Relaxed structures from a DFT study of P on Ti's site in TiO2 (P42/mnm)

They can include metastable forms and reference structures, such as a clean host or a free molecule. Learned potentials proposed many of the starting structures, and made any amorphous part.

A periodic cell (O52PTi25, charge +1), relaxed in r2SCAN:
78
Lattice="9.1927 0 -2.9531 0 4.5963 -8.8593 4.5963 9.1927 0" pbc="T T T"
O 8.373 5.419 -10.549
Ti 6.964 6.84 -10.358
O 10.093 8.308 -10.349
O 8.298 10.12 -10.336
Ti 11.542 11.541 -10.319
O 10.101 12.895 -10.349
Ti 4.587 4.609 -8.86
O 1.266 5.872 -8.86
O 6.045 5.962 -8.879
O 10.579 5.987 -8.862
O 3.149 7.74 -8.863
O 7.822 7.768 -8.88
Ti 4.567 9.146 -8.902
O 5.988 10.567 -8.86
O 10.618 10.611 -8.866
O 7.801 12.385 -8.86
O 12.418 12.4 -8.853
P 4.599 13.78 -8.86
Ti 9.192 4.591 -8.81
Ti 9.183 9.228 -8.848
O 5.418 12.97 -7.594
O 5.506 3.686 -7.371
O 3.701 5.496 -7.394
O 8.306 5.49 -7.407
Ti 2.268 6.856 -7.386
Ti 6.879 6.911 -7.396
O 5.49 8.274 -7.377
O 10.097 8.303 -7.386
O 3.692 10.083 -7.389
O 8.291 10.106 -7.383
O 12.892 10.077 -7.351
Ti 6.829 11.525 -7.417
Ti 11.449 11.491 -7.355
O 3.155 3.221 -5.934
O 7.834 3.168 -5.88
Ti 4.617 4.604 -5.894
Ti 9.214 4.588 -5.87
O 6 5.993 -5.904
O 10.61 6.014 -5.886
O 3.182 7.775 -5.926
O 7.795 7.794 -5.908
Ti 4.569 9.205 -5.944
Ti 9.185 9.178 -5.917
O 5.958 10.623 -5.931
O 10.638 10.569 -5.877
Ti 2.347 2.295 -4.46
O 0.903 3.711 -4.455
Ti 6.971 2.253 -4.397
O 5.499 3.686 -4.427
O 10.098 3.709 -4.422
O 3.696 5.486 -4.429
O 8.302 5.515 -4.433
Ti 2.304 6.89 -4.43
Ti 6.913 6.88 -4.419
Ti 11.529 6.926 -4.435
O 5.489 8.298 -4.408
O 10.091 8.295 -4.417
O 8.289 10.102 -4.442
O 8.374 0.824 -4.211
O 1.377 1.39 -2.956
O 5.992 1.407 -2.95
Ti 4.614 4.56 -2.96
O 3.216 7.803 -2.951
O 12.52 7.918 -2.95
Ti 4.612 9.186 -3
O 3.174 3.178 -2.945
O 7.803 3.219 -2.949
Ti 9.228 4.641 -2.911
O 5.971 6.022 -2.931
O 10.643 6.052 -2.949
O 7.747 7.828 -2.931
Ti 9.204 9.182 -2.948
O 3.691 0.896 -1.461
Ti 2.25 2.251 -1.493
O 5.492 3.671 -1.475
O 3.697 5.482 -1.462
Ti 6.84 6.939 -1.451
O 5.421 8.373 -1.269

A periodic cell (O128PTi63, charge +1), relaxed in r2SCAN:
192
Lattice="-9.1927 -9.1927 0 9.1927 -9.1927 0 0 -9.1927 11.8124" pbc="T T T"
O -1.399 -15.18 0
Ti -4.592 -13.791 0
Ti 0.009 -13.775 0
O -3.195 -12.388 0
O 1.399 -12.385 0
O -5.984 -10.593 0.001
O -1.396 -10.589 0
O 3.195 -10.589 0
Ti -4.584 -9.186 0
Ti 0.001 -9.191 0
Ti 4.587 -9.197 0
O -7.911 -7.91 0.001
O -3.192 -7.794 0.001
O 1.399 -7.794 0
O 5.989 -7.791 -0.001
O -6.033 -6.033 0.001
O -1.396 -5.998 0.001
O 3.198 -5.995 0.001
Ti -4.595 -4.596 0
Ti -0.006 -4.608 0.001
O -3.157 -3.157 0
O 1.402 -3.205 0
O -1.279 -1.279 0
P 0.001 -0.002 0.001
O -0.821 -17.564 1.261
O -8.372 -10.012 1.263
Ti -2.27 -16.115 1.454
Ti 2.271 -16.115 1.476
O -3.687 -14.695 1.473
O 0.899 -14.692 1.468
O -5.502 -12.881 1.474
O -0.897 -12.887 1.481
O 3.7 -12.891 1.469
Ti -6.915 -11.472 1.452
Ti -2.297 -11.49 1.476
Ti 2.298 -11.488 1.481
Ti 6.926 -11.459 1.477
O -3.693 -10.09 1.482
O 0.902 -10.092 1.48
O 5.503 -10.089 1.468
O -5.499 -8.294 1.469
O -0.898 -8.292 1.481
O 3.697 -8.293 1.482
Ti -2.295 -6.898 1.483
Ti 2.301 -6.892 1.477
O -3.697 -5.493 1.469
O 0.9 -5.496 1.482
O -0.896 -3.69 1.469
O -3.158 -17.016 2.926
O 1.386 -17 2.945
O -1.367 -15.225 2.926
O 3.188 -15.197 2.932
Ti -4.591 -13.789 2.926
Ti 0.008 -13.788 2.95
Ti 4.598 -13.788 2.95
O -7.822 -12.35 2.926
O 6.006 -12.378 2.93
O -6.032 -10.561 2.926
O 7.81 -10.576 2.945
Ti 0.003 -18.386 2.956
O -3.195 -12.389 2.955
O 1.401 -12.389 2.957
O -1.395 -10.588 2.96
O 3.2 -10.592 2.957
Ti -4.597 -9.187 2.95
Ti 0.002 -9.192 2.951
Ti 4.598 -9.198 2.95
O -3.197 -7.792 2.957
O 1.398 -7.795 2.959
O -1.398 -5.994 2.957
O 3.2 -5.994 2.955
Ti -0.006 -4.596 2.95
O 0.895 -19.279 4.382
O -0.893 -17.491 4.381
O 3.7 -17.479 4.43
Ti -2.308 -16.075 4.413
Ti 2.307 -16.078 4.428
O -3.69 -14.691 4.422
O 0.907 -14.686 4.43
O 5.497 -14.687 4.43
O -5.498 -12.884 4.42
O -0.904 -12.897 4.426
O 3.7 -12.89 4.43
O 8.288 -12.89 4.43
Ti -6.881 -11.501 4.416
Ti -2.294 -11.487 4.428
Ti 2.3 -11.49 4.439
Ti 6.885 -11.501 4.429
O -3.704 -10.097 4.426
O 0.899 -10.088 4.446
O 5.496 -10.097 4.429
O -0.895 -8.295 4.445
O 3.706 -8.287 4.426
Ti -2.297 -6.893 4.439
Ti 2.298 -6.895 4.426
O 0.907 -5.486 4.425
O 1.394 -21.573 5.895
O -1.397 -19.783 5.898
O 3.19 -19.777 5.896
Ti -4.595 -18.384 5.906
Ti 0 -18.385 5.904
O -3.187 -16.991 5.894
O 1.397 -16.988 5.898
O -5.992 -15.185 5.911
O -1.391 -15.196 5.895
O 3.2 -15.186 5.902
Ti -9.191 -13.788 5.906
Ti -4.593 -13.786 5.902
Ti 0.001 -13.788 5.906
Ti 4.596 -13.79 5.911
O -3.197 -12.39 5.911
O 1.395 -12.38 5.918
O 5.995 -12.391 5.902
O -1.395 -10.588 5.916
O 3.191 -10.585 5.919
Ti -4.595 -9.192 5.906
Ti 0.002 -9.189 5.909
O -3.187 -7.8 5.918
O 1.399 -7.793 5.915
O -1.39 -6.004 5.918
O -0.904 -22.09 7.387
Ti -2.295 -20.681 7.388
Ti 2.299 -20.682 7.375
O -3.704 -19.289 7.387
O 0.898 -19.281 7.368
O -5.493 -17.479 7.383
O -0.896 -17.488 7.368
O 3.707 -17.479 7.387
Ti -6.882 -16.075 7.384
Ti -2.298 -16.085 7.374
Ti 2.297 -16.089 7.385
Ti 6.887 -16.078 7.398
O -8.285 -14.686 7.383
O -3.697 -14.686 7.384
O 0.907 -14.679 7.387
O 5.502 -14.693 7.392
O -5.494 -12.889 7.384
O -0.904 -12.89 7.384
O 3.694 -12.885 7.392
Ti -2.304 -11.498 7.385
Ti 2.313 -11.503 7.399
O -3.696 -10.097 7.383
O 0.897 -10.085 7.431
O -0.891 -8.298 7.432
Ti 0.008 -22.98 8.862
O -3.197 -21.583 8.859
O 1.401 -21.582 8.856
O -1.395 -19.781 8.854
O 3.2 -19.784 8.856
Ti -4.595 -18.378 8.863
Ti 0.001 -18.384 8.862
Ti 4.599 -18.389 8.863
O -7.806 -17 8.868
O -3.197 -16.984 8.857
O 1.398 -16.988 8.854
O 6.035 -17.016 8.886
O -6.004 -15.198 8.883
O -1.398 -15.186 8.856
O 3.199 -15.188 8.858
O 7.826 -15.225 8.887
Ti -4.597 -13.789 8.863
Ti -0.004 -13.788 8.863
Ti 4.598 -13.791 8.886
O -3.186 -12.379 8.882
O 1.371 -12.35 8.888
O -1.382 -10.576 8.868
O 3.161 -10.56 8.888
Ti 0.006 -9.197 8.858
O 0.899 -23.886 10.344
O -0.897 -22.08 10.331
O 3.7 -22.083 10.345
Ti -2.298 -20.684 10.337
Ti 2.298 -20.679 10.332
O -3.693 -19.282 10.331
O 0.902 -19.284 10.333
O 5.502 -19.282 10.345
O -5.499 -17.487 10.345
O -0.899 -17.484 10.333
O 3.697 -17.486 10.331
Ti -6.924 -16.118 10.337
Ti -2.294 -16.088 10.332
Ti 2.3 -16.086 10.337
O -3.697 -14.685 10.344
O 0.9 -14.689 10.332
O 5.505 -14.695 10.339
O -0.896 -12.884 10.345
O 3.69 -12.881 10.339
Ti -2.269 -11.463 10.334
Ti 6.925 -16.112 10.359
Ti 2.281 -11.468 10.361
O 8.374 -17.564 10.552
O 0.822 -10.012 10.552

A periodic cell (O52PTi25, charge +1), relaxed in HSE06:
78
Lattice="9.1927 0 -2.9531 0 4.5963 -8.8593 4.5963 9.1927 0" pbc="T T T"
O 8.373 5.419 -10.545
Ti 6.956 6.849 -10.359
O 10.087 8.314 -10.347
O 8.313 10.109 -10.338
Ti 11.542 11.545 -10.318
O 10.095 12.904 -10.347
Ti 4.583 4.61 -8.861
O 1.281 5.883 -8.859
O 6.043 5.974 -8.878
O 10.584 5.992 -8.862
O 3.14 7.733 -8.864
O 7.812 7.766 -8.881
Ti 4.563 9.147 -8.904
O 6.001 10.575 -8.862
O 10.626 10.622 -8.862
O 7.796 12.373 -8.861
O 12.412 12.398 -8.856
P 4.598 13.786 -8.859
Ti 9.191 4.593 -8.809
Ti 9.184 9.227 -8.846
O 5.417 12.972 -7.593
O 5.5 3.693 -7.368
O 3.707 5.487 -7.394
O 8.312 5.484 -7.413
Ti 2.268 6.857 -7.383
Ti 6.876 6.912 -7.398
O 5.482 8.28 -7.38
O 10.091 8.308 -7.385
O 3.702 10.077 -7.382
O 8.303 10.095 -7.385
Ti 6.834 11.519 -7.419
Ti 11.448 11.495 -7.351
O 12.901 10.069 -7.349
O 3.152 3.21 -5.932
O 7.826 3.166 -5.877
Ti 4.616 4.609 -5.892
Ti 9.21 4.588 -5.872
O 6.005 6 -5.903
O 10.617 6.02 -5.887
O 3.175 7.77 -5.924
O 7.787 7.788 -5.908
Ti 4.573 9.204 -5.941
Ti 9.183 9.174 -5.918
O 5.967 10.624 -5.935
O 10.641 10.579 -5.88
Ti 2.348 2.291 -4.464
O 0.893 3.719 -4.46
Ti 6.968 2.258 -4.395
O 5.488 3.696 -4.426
O 10.09 3.714 -4.429
O 3.702 5.482 -4.426
O 8.31 5.509 -4.431
Ti 2.305 6.89 -4.43
Ti 6.916 6.878 -4.417
Ti 11.527 6.924 -4.436
O 5.482 8.305 -4.4
O 10.084 8.304 -4.419
O 8.293 10.095 -4.443
O 8.372 0.82 -4.215
O 1.382 1.391 -2.954
O 5.998 1.417 -2.951
Ti 4.614 4.56 -2.962
O 12.511 7.91 -2.95
Ti 4.612 9.186 -3.001
O 3.166 3.167 -2.949
O 7.791 3.212 -2.95
Ti 9.234 4.638 -2.909
O 5.982 6.023 -2.93
O 10.653 6.058 -2.947
O 3.211 7.797 -2.949
O 7.749 7.815 -2.932
Ti 9.208 9.18 -2.948
O 3.698 0.886 -1.465
Ti 2.25 2.248 -1.496
O 5.478 3.682 -1.473
O 3.704 5.477 -1.463
Ti 6.849 6.93 -1.452
O 5.417 8.373 -1.268

A periodic cell (O52PTi25, net moment 1 μB), relaxed in HSE06:
78
Lattice="9.1927 0 -2.9531 0 4.5963 -8.8593 4.5963 9.1927 0" pbc="T T T"
P 9.195 4.596 -11.761
O 8.378 5.416 -10.512
Ti 6.931 6.88 -10.356
O 10.087 8.317 -10.352
O 10.084 12.906 -10.355
O 8.3 10.11 -10.342
Ti 11.563 11.528 -10.333
Ti 4.587 4.593 -8.854
O 6.044 5.97 -8.885
O 10.582 5.991 -8.865
O 3.145 7.741 -8.863
O 7.815 7.765 -8.888
Ti 9.188 9.23 -8.856
O 6.006 10.58 -8.859
O 10.605 10.628 -8.879
O 7.8 12.374 -8.859
O 12.397 12.408 -8.87
Ti 9.186 4.599 -8.789
O 1.289 5.888 -8.842
Ti 4.55 9.155 -8.844
O 5.419 12.968 -7.561
O 12.861 10.109 -7.464
O 5.494 3.695 -7.375
O 3.708 5.489 -7.395
O 8.311 5.478 -7.402
Ti 2.267 6.858 -7.387
Ti 6.851 6.922 -7.408
O 5.492 8.273 -7.422
O 10.094 8.311 -7.394
O 3.694 10.085 -7.419
O 8.303 10.094 -7.389
Ti 6.846 11.506 -7.412
Ti 11.475 11.46 -7.368
O 3.165 3.21 -5.931
O 7.831 3.15 -5.88
Ti 4.628 4.591 -5.895
Ti 9.195 4.592 -5.863
O 6.015 5.988 -5.92
O 10.61 6.009 -5.889
O 3.171 7.764 -5.928
O 7.804 7.779 -5.925
Ti 9.191 9.159 -5.918
O 5.977 10.628 -5.938
O 10.651 10.565 -5.883
Ti 4.581 9.201 -5.84
Ti 2.353 2.291 -4.457
O 0.896 3.711 -4.458
O 5.518 8.274 -4.52
O 8.295 10.095 -4.453
Ti 6.984 2.234 -4.4
O 5.497 3.696 -4.425
O 10.089 3.706 -4.425
O 3.706 5.485 -4.434
O 8.31 5.5 -4.434
Ti 2.321 6.881 -4.437
Ti 6.88 6.92 -4.432
Ti 11.528 6.896 -4.447
O 10.082 8.304 -4.42
O 8.37 0.825 -4.153
O 1.405 1.413 -2.961
O 5.994 1.417 -2.951
O 10.636 6.057 -2.955
O 3.188 7.78 -2.957
O 3.179 3.178 -2.948
O 7.786 3.211 -2.95
Ti 4.625 4.56 -2.946
Ti 9.214 4.653 -2.915
O 5.971 6.042 -2.932
O 7.735 7.827 -2.937
O 12.504 7.903 -2.934
Ti 4.6 9.193 -2.897
Ti 9.212 9.18 -2.939
O 3.692 0.889 -1.465
Ti 2.256 2.257 -1.502
O 5.489 3.685 -1.485
O 3.704 5.486 -1.472
Ti 6.816 6.961 -1.453
O 5.422 8.368 -1.201

A periodic cell (O52PTi25, charge +1), relaxed in DD-RSH-CAM:
78
Lattice="9.1927 0 -2.9531 0 4.5963 -8.8593 4.5963 9.1927 0" pbc="T T T"
O 8.377 5.416 -10.548
Ti 6.948 6.855 -10.36
O 10.085 8.314 -10.349
O 8.32 10.102 -10.338
Ti 11.541 11.544 -10.317
O 10.095 12.91 -10.347
Ti 4.585 4.608 -8.861
O 1.284 5.886 -8.86
O 6.043 5.98 -8.879
O 10.588 5.994 -8.863
O 3.136 7.73 -8.865
O 7.808 7.762 -8.882
Ti 4.564 9.152 -8.899
O 6.007 10.579 -8.862
O 10.63 10.627 -8.859
O 7.796 12.369 -8.862
O 12.41 12.398 -8.856
P 4.598 13.785 -8.859
Ti 9.192 4.594 -8.816
Ti 9.189 9.221 -8.848
O 5.413 12.976 -7.596
O 5.498 3.698 -7.367
O 3.71 5.482 -7.394
O 8.315 5.48 -7.415
Ti 2.268 6.856 -7.385
Ti 6.877 6.911 -7.399
O 5.478 8.283 -7.381
O 10.089 8.309 -7.384
O 3.706 10.076 -7.379
O 8.308 10.087 -7.388
Ti 6.843 11.513 -7.422
Ti 11.453 11.497 -7.351
O 12.905 10.066 -7.348
O 3.15 3.203 -5.931
O 7.822 3.165 -5.874
Ti 4.614 4.609 -5.892
Ti 9.208 4.59 -5.876
O 6.009 6.004 -5.903
O 10.621 6.024 -5.887
O 3.171 7.766 -5.924
O 7.784 7.784 -5.908
Ti 4.575 9.202 -5.937
Ti 9.184 9.174 -5.918
O 5.972 10.625 -5.939
O 10.644 10.585 -5.881
Ti 2.342 2.289 -4.464
O 0.889 3.722 -4.462
Ti 6.959 2.264 -4.393
O 5.482 3.704 -4.424
O 10.085 3.714 -4.432
O 3.704 5.481 -4.428
O 8.314 5.506 -4.43
Ti 2.305 6.89 -4.43
Ti 6.915 6.878 -4.416
Ti 11.527 6.926 -4.435
O 5.479 8.309 -4.396
O 10.081 8.309 -4.419
O 8.295 10.091 -4.444
O 8.375 0.817 -4.211
O 1.384 1.391 -2.953
O 5.999 1.421 -2.95
O 3.162 3.162 -2.952
Ti 4.608 4.566 -2.96
Ti 4.609 9.187 -2.993
O 7.786 3.208 -2.949
Ti 9.233 4.633 -2.914
O 5.986 6.026 -2.929
O 10.658 6.061 -2.946
O 3.208 7.796 -2.949
O 7.749 7.808 -2.931
O 12.507 7.908 -2.949
Ti 9.206 9.182 -2.948
O 3.699 0.88 -1.465
Ti 2.251 2.248 -1.495
O 5.471 3.689 -1.474
O 3.706 5.477 -1.461
Ti 6.857 6.923 -1.449
O 5.412 8.377 -1.266

A periodic cell (O52PTi25, net moment 1 μB), relaxed in DD-RSH-CAM:
78
Lattice="9.1927 0 -2.9531 0 4.5963 -8.8593 4.5963 9.1927 0" pbc="T T T"
P 9.196 4.596 -11.76
O 8.384 5.412 -10.519
Ti 6.92 6.893 -10.36
O 10.082 8.319 -10.353
O 10.082 12.91 -10.357
O 8.307 10.104 -10.343
Ti 11.563 11.534 -10.337
Ti 4.591 4.592 -8.854
O 6.047 5.976 -8.887
O 10.586 5.993 -8.862
O 3.142 7.737 -8.862
O 7.811 7.76 -8.889
Ti 9.196 9.227 -8.861
O 6.011 10.582 -8.859
O 10.609 10.63 -8.878
O 7.799 12.371 -8.861
O 12.394 12.404 -8.871
Ti 9.188 4.597 -8.806
O 1.296 5.894 -8.836
Ti 4.549 9.154 -8.843
O 5.417 12.972 -7.567
O 12.869 10.103 -7.464
O 5.494 3.7 -7.376
O 3.712 5.483 -7.397
O 8.314 5.473 -7.407
Ti 2.263 6.854 -7.385
Ti 6.857 6.92 -7.407
O 5.489 8.274 -7.42
O 10.088 8.313 -7.394
O 3.701 10.081 -7.417
O 8.309 10.089 -7.388
Ti 6.861 11.494 -7.411
Ti 11.486 11.45 -7.37
O 7.827 3.146 -5.877
O 3.162 3.206 -5.931
Ti 4.629 4.591 -5.9
Ti 9.192 4.591 -5.868
O 6.018 5.992 -5.922
O 10.613 6.012 -5.889
O 3.167 7.76 -5.928
O 7.801 7.776 -5.924
Ti 9.191 9.156 -5.914
O 5.984 10.632 -5.942
O 10.657 10.57 -5.882
Ti 4.581 9.201 -5.845
Ti 2.344 2.288 -4.456
O 0.892 3.715 -4.463
Ti 11.526 6.896 -4.45
O 5.513 8.279 -4.518
O 8.297 10.094 -4.453
Ti 6.975 2.24 -4.394
O 5.49 3.704 -4.424
O 10.087 3.712 -4.427
O 3.707 5.482 -4.435
O 8.313 5.497 -4.436
Ti 2.325 6.886 -4.438
Ti 6.868 6.929 -4.431
O 10.076 8.306 -4.417
O 8.373 0.824 -4.142
O 1.409 1.417 -2.958
O 5.993 1.42 -2.952
O 7.784 3.209 -2.951
Ti 4.618 4.568 -2.95
O 10.64 6.058 -2.956
O 3.184 7.778 -2.955
O 3.175 3.177 -2.948
Ti 9.214 4.654 -2.922
O 5.971 6.049 -2.931
O 7.729 7.824 -2.936
O 12.497 7.897 -2.928
Ti 4.599 9.194 -2.878
Ti 9.203 9.182 -2.938
O 3.695 0.889 -1.464
Ti 2.257 2.26 -1.502
O 5.485 3.69 -1.487
O 3.704 5.48 -1.468
Ti 6.823 6.952 -1.446
O 5.42 8.371 -1.191
